Relaxed structures: In2Ga3Sb5

In In2Ga3Sb5, one Sb atom in 15 (next to 4 Ga and 2 Sb) was replaced by S, As or Sn. All runs used one cell of 30 atoms, in which the atoms and the lattice relaxed.

S substituting for Sb (next to 4 Ga and 2 Sb) in In2Ga3Sb5 (F222), 1 in 15, relaxed in r2SCAN:
30
Lattice="-4.7829 -3.9441 0 4.7826 -3.9437 0 -0.0002 -3.9439 19.8126" pbc="T T T"
Sb 1.597 -3.934 -0.002
Sb -0.002 -0.01 -0.002
In -0.815 -5.946 2.101
In 2.408 -5.885 2.101
In 0.797 -1.972 2.106
Sb -0.011 -3.961 4.219
Sb -3.177 -3.927 4.219
Sb 3.188 -3.944 4.326
Ga 0.797 -5.916 6.114
Ga -2.548 -5.934 6.152
Ga -0.641 -1.954 6.152
Sb -1.594 -3.944 7.894
Sb 0.017 -7.827 8.088
Sb 1.576 -4.005 8.088
Ga -3.986 -5.916 9.926
Ga -1.154 -6.037 10.017
Ga 2.747 -5.795 10.017
S -1.595 -7.888 11.823
Sb 1.739 -7.903 11.819
Sb -0.145 -3.928 11.819
Ga -2.043 -6.046 13.602
Ga 3.636 -5.786 13.602
Ga 0.797 -5.916 13.68
Sb 0.029 -7.945 15.491
Sb -3.218 -7.831 15.491
Sb 3.188 -7.888 15.646
In 0.797 -9.86 17.707
In -0.765 -5.947 17.661
In 2.359 -5.885 17.661
Sb -1.595 -7.888 19.769

S substituting for Sb (next to 4 Ga and 2 Sb) in In2Ga3Sb5 (F222), 1 in 15, relaxed in PBEsol:
30
Lattice="-4.683 -3.918 0 4.6869 -3.9228 0 0.002 -3.9204 19.7088" pbc="T T T"
In -0.781 -5.894 2.087
In 2.348 -5.868 2.087
In 0.782 -1.961 2.099
Sb -3.115 -3.92 4.225
Sb -0.005 -3.92 4.225
Sb 3.125 -3.922 4.279
Ga -2.406 -5.891 6.127
Ga 0.784 -5.881 6.087
Ga -0.713 -1.949 6.127
Sb -1.56 -3.92 7.93
Sb 0.016 -7.798 8.033
Sb 1.551 -3.964 8.033
Ga -3.901 -5.879 9.867
Ga -1.036 -6.001 9.986
Ga 2.604 -5.761 9.986
S -1.558 -7.84 11.745
Sb 1.659 -7.857 11.753
Sb -0.092 -3.905 11.753
Ga -2.064 -6.003 13.505
Ga 3.632 -5.759 13.505
Ga 0.784 -5.881 13.62
Sb 0.026 -7.898 15.414
Sb -3.141 -7.783 15.414
Sb 3.127 -7.842 15.504
In 0.786 -9.801 17.619
In -0.762 -5.897 17.556
In 2.33 -5.865 17.556
Sb -1.558 -7.84 19.667
Sb 1.57 -7.822 19.702
Sb -0.002 -3.94 19.702

As substituting for Sb (next to 4 Ga and 2 Sb) in In2Ga3Sb5 (F222), 1 in 15, relaxed in r2SCAN:
30
Lattice="-4.7352 -3.9475 0 4.7326 -3.9444 0 -0.0013 -3.9459 19.9036" pbc="T T T"
In -0.8 -5.942 2.106
In 2.374 -5.895 2.106
In 0.788 -1.973 2.118
Sb -0.013 -3.962 4.254
Sb -3.146 -3.931 4.254
Sb 3.155 -3.945 4.324
Ga 0.787 -5.919 6.139
Ga -2.493 -5.942 6.177
Ga -0.665 -1.951 6.177
Sb -1.579 -3.946 7.99
Sb -0.003 -7.822 8.109
Sb 1.577 -4.015 8.109
Ga -3.947 -5.92 9.946
Ga -1.043 -5.963 10.064
Ga 2.617 -5.875 10.064
As -1.581 -7.892 11.869
Sb 1.551 -7.895 11.87
Sb 0.023 -3.943 11.87
Ga -2.131 -5.978 13.662
Ga 3.705 -5.859 13.662
Ga 0.787 -5.919 13.777
Sb 0.005 -7.949 15.581
Sb -3.166 -7.836 15.581
Sb 3.153 -7.891 15.656
In -0.773 -5.946 17.744
In 2.347 -5.891 17.744
In 0.786 -9.865 17.794
Sb -1.581 -7.892 19.873
Sb 1.58 -7.879 19.893
Sb -0.006 -3.958 19.893

As substituting for Sb (next to 4 Ga and 2 Sb) in In2Ga3Sb5 (F222), 1 in 15, relaxed in PBEsol:
30
Lattice="-4.6502 -3.9228 0 4.6501 -3.9227 0 0 -3.9228 19.8103" pbc="T T T"
In -0.776 -5.89 2.1
In 2.326 -5.878 2.1
In 0.775 -1.961 2.11
Sb -3.094 -3.925 4.254
Sb -0.006 -3.92 4.254
Sb 3.1 -3.923 4.284
Ga 0.775 -5.884 6.107
Ga -2.365 -5.896 6.154
Ga -0.735 -1.949 6.154
Sb -1.55 -3.923 8.017
Sb 0.001 -7.795 8.053
Sb 1.549 -3.973 8.053
Ga -3.875 -5.884 9.89
Ga -0.935 -5.94 10.021
Ga 2.485 -5.828 10.021
As -1.55 -7.846 11.807
Sb 1.488 -7.848 11.811
Sb 0.061 -3.92 11.811
Ga -2.159 -5.943 13.585
Ga 3.709 -5.825 13.585
Ga 0.775 -5.884 13.726
Sb 0.005 -7.901 15.515
Sb -3.105 -7.79 15.515
Sb 3.1 -7.846 15.535
In 0.775 -9.807 17.716
In -0.767 -5.895 17.654
In 2.316 -5.873 17.654
Sb -1.55 -7.846 19.781
Sb 1.555 -7.83 19.802
Sb -0.005 -3.938 19.802

Sn substituting for Sb (next to 4 Ga and 2 Sb) in In2Ga3Sb5 (F222), 1 in 15, relaxed in r2SCAN:
30
Lattice="-4.7538 -3.968 0 4.7557 -3.9703 0 0.001 -3.9692 19.9451" pbc="T T T"
Sb -1.584 -3.969 0.013
In -0.791 -5.977 2.11
In 2.379 -5.931 2.11
In 0.793 -1.985 2.122
Sb -0.011 -3.989 4.255
Sb 3.171 -3.97 4.298
Sb -3.157 -3.949 4.255
Ga 0.794 -5.954 6.136
Ga -2.51 -5.987 6.16
Ga -0.658 -1.951 6.16
Sb -1.584 -3.969 8.003
Sb -0.008 -7.872 8.09
Sb 1.596 -4.036 8.09
Ga -3.961 -5.953 9.974
Ga 2.557 -6.029 10.002
Ga -0.969 -5.879 10.002
Sn -1.583 -7.938 11.873
Sb 1.562 -7.945 11.896
Sb 0.025 -3.963 11.896
Ga 0.794 -5.954 13.802
Ga 3.765 -5.99 13.773
Ga -2.178 -5.917 13.773
Sb 0 -7.993 15.652
Sb -3.166 -7.883 15.652
Sb 3.172 -7.939 15.701
In 0.795 -9.923 17.848
In -0.774 -5.998 17.81
In 2.362 -5.91 17.81
Sb 1.593 -7.928 19.94
Sb -0.005 -3.98 19.94

Sn substituting for Sb (next to 4 Ga and 2 Sb) in In2Ga3Sb5 (F222), 1 in 15, relaxed in PBEsol:
30
Lattice="-4.676 -3.9396 0 4.6759 -3.9395 0 0 -3.9396 19.8462" pbc="T T T"
Sb -1.559 -3.94 0.011
In -0.776 -5.923 2.104
In 2.335 -5.896 2.104
In 0.779 -1.97 2.111
Sb -3.113 -3.934 4.25
Sb -0.005 -3.945 4.25
Sb 3.117 -3.94 4.262
Ga -2.382 -5.919 6.131
Ga 0.779 -5.909 6.111
Ga -0.735 -1.96 6.131
Sb -0.002 -7.852 8.03
Sb 1.56 -3.967 8.03
Sb -1.559 -3.94 8.016
Ga -3.897 -5.909 9.929
Ga -0.832 -5.878 9.948
Ga 2.391 -5.941 9.948
Sn -1.559 -7.879 11.809
Sb 1.547 -7.89 11.838
Sb 0.011 -3.928 11.838
Ga -2.231 -5.901 13.709
Ga 0.779 -5.909 13.721
Ga 3.79 -5.917 13.709
Sb 0.004 -7.911 15.579
Sb 3.117 -7.879 15.597
Sb -3.122 -7.847 15.579
In -0.774 -5.936 17.722
In 2.332 -5.882 17.722
In 0.779 -9.849 17.751
Sb 1.562 -7.868 19.837
Sb -0.004 -3.951 19.837
